Relaxed structures: Si5GeN8

One point defect at a time was put into Si5GeN8: N vacancy (site 8 of 8); Si vacancy (site 1 of 5); Ge interstitial. The perfect cell has 28 atoms. Its lattice was held, and the atoms relaxed.

A neutral N vacancy (site 8 of 8) in Si5GeN8 (Pm), 28-atom cell, spin-polarized, relaxed in PBEsol (GPAW):
27
Lattice="0 0 5.8963 7.6997 0.0071 0 -3.8437 6.7053 0" pbc="T T T"
Si 2.23 1.613 0.737
N -1.032 2.184 0.746
N 3.845 2.237 0.728
Si 4.06 3.959 0.731
N 2.484 4.721 0.739
N -1.417 6.603 0.742
Si 5.229 1.145 0.781
N 1.396 2.047 2.211
Si -0.22 2.713 2.211
N 0.052 4.439 2.211
N 4.847 4.422 2.211
Si 1.628 5.187 2.211
Ge -1.408 5.547 2.211
Si 5.229 1.145 3.641
Si 2.23 1.613 3.686
N -1.032 2.184 3.677
N 3.845 2.237 3.694
Si 4.06 3.959 3.691
N 2.484 4.721 3.683
N -1.417 6.603 3.681
N 5.251 0.202 5.159
N 1.391 2.033 5.159
Si -0.224 2.695 5.159
N 0.068 4.413 5.159
N 4.866 4.432 5.159
Si 1.638 5.173 5.159
Ge -1.369 5.55 5.159

A neutral Si vacancy (site 1 of 5) in Si5GeN8 (Pm), 28-atom cell, spin-polarized, relaxed in PBEsol (GPAW):
27
Lattice="0 0 5.8963 7.6997 0.0071 0 -3.8437 6.7053 0" pbc="T T T"
N 2.498 0.017 0.737
Si 5.286 1.092 0.737
N -0.989 2.13 0.737
N 4.011 2.25 0.737
Si 4.008 3.978 0.737
N 2.435 4.693 0.737
N 5.283 0.16 2.222
Si -0.21 2.693 2.222
N 0.015 4.421 2.21
N 4.806 4.473 2.203
Si 1.605 5.108 2.216
Ge -1.412 5.6 2.167
N 1.378 2.094 2.337
Si 5.248 1.139 3.685
Si 2.269 1.58 3.685
N -1.088 2.212 3.685
N 3.882 2.235 3.685
Si 4.048 3.974 3.685
N 2.454 4.684 3.685
N -1.396 6.58 3.685
N 1.378 2.094 5.034
N 5.283 0.16 5.148
Si -0.21 2.693 5.148
N 0.015 4.421 5.16
N 4.806 4.473 5.167
Si 1.605 5.108 5.154
Ge -1.412 5.6 5.203

A neutral Ge interstitial in Si5GeN8 (Pm), 28-atom cell, relaxed in PBEsol (GPAW):
29
Lattice="0 0 5.8963 7.6997 0.0071 0 -3.8437 6.7053 0" pbc="T T T"
Si 2.212 1.626 0.736
N -1.038 2.205 0.715
N 3.84 2.22 0.748
Si 4.079 3.933 0.717
N 2.494 4.661 0.7
N -1.47 6.617 0.718
Si 5.226 1.168 0.756
Si 1.647 5.121 2.15
N 5.286 0.189 2.23
N 1.399 2.116 2.229
Si -0.251 2.792 2.185
N 4.95 4.255 2.185
N 0.052 4.489 2.157
Ge -1.449 5.568 2.182
Ge 3.682 6.668 3.086
N 2.526 4.685 3.64
Si 2.259 1.635 3.694
N 3.896 2.158 3.714
N -1.117 2.419 3.667
Si 4.138 3.85 3.67
N -1.476 6.606 3.674
Si 5.352 1.116 3.754
N 1.407 2.089 5.149
Si -0.218 2.74 5.143
N 0.086 4.445 5.137
N 4.871 4.42 5.142
Si 1.667 5.158 5.147
N 5.162 0.172 5.232
Ge -1.367 5.558 5.153
